Relaxed structures: Zr8C3N5

The C and N atoms of Zr8C3N5 were arranged in different patterns on the sites that they share. All patterns used one cell of 16 atoms with 8 of these sites, and the atoms and the lattice relaxed.

Zr8C3N5 (C2/m), C2/m order with 46% unlike pairs, relaxed in PBEsol:
{"group": "C2/m", "cell": {"a": 10.79, "b": 3.252, "c": 11.261, "beta": 100.03}, "sites": [["C", "2b", 0, 0.5, 0], ["C", "4i", 0.0009, 0, 0.7486], ["N", "2d", 0, 0.5, 0.5], ["N", "4i", 0.2487, 0.5, 0.3768], ["N", "4i", 0.2496, 0.5, 0.8737], ["Zr", "4i", 0.1233, 0.5, 0.1877], ["Zr", "4i", 0.1236, 0, 0.4368], ["Zr", "4i", 0.1244, 0, 0.9374], ["Zr", "4i", 0.1252, 0.5, 0.6875]]}

Zr8C3N5 (C2/m), C2/m order with 29% unlike pairs, relaxed in PBEsol:
{"group": "C2/m", "cell": {"a": 10.791, "b": 3.25, "c": 11.263, "beta": 99.88}, "sites": [["C", "2c", 0, 0, 0.5], ["C", "4i", 0.2485, 0.5, 0.6282], ["N", "2a", 0, 0, 0], ["N", "4i", 0.0017, 0.5, 0.2457], ["N", "4i", 0.2491, 0, 0.8771], ["Zr", "4i", 0.1234, 0, 0.6874], ["Zr", "4i", 0.1242, 0.5, 0.9379], ["Zr", "4i", 0.1256, 0.5, 0.4373], ["Zr", "4i", 0.1282, 0, 0.1873]]}
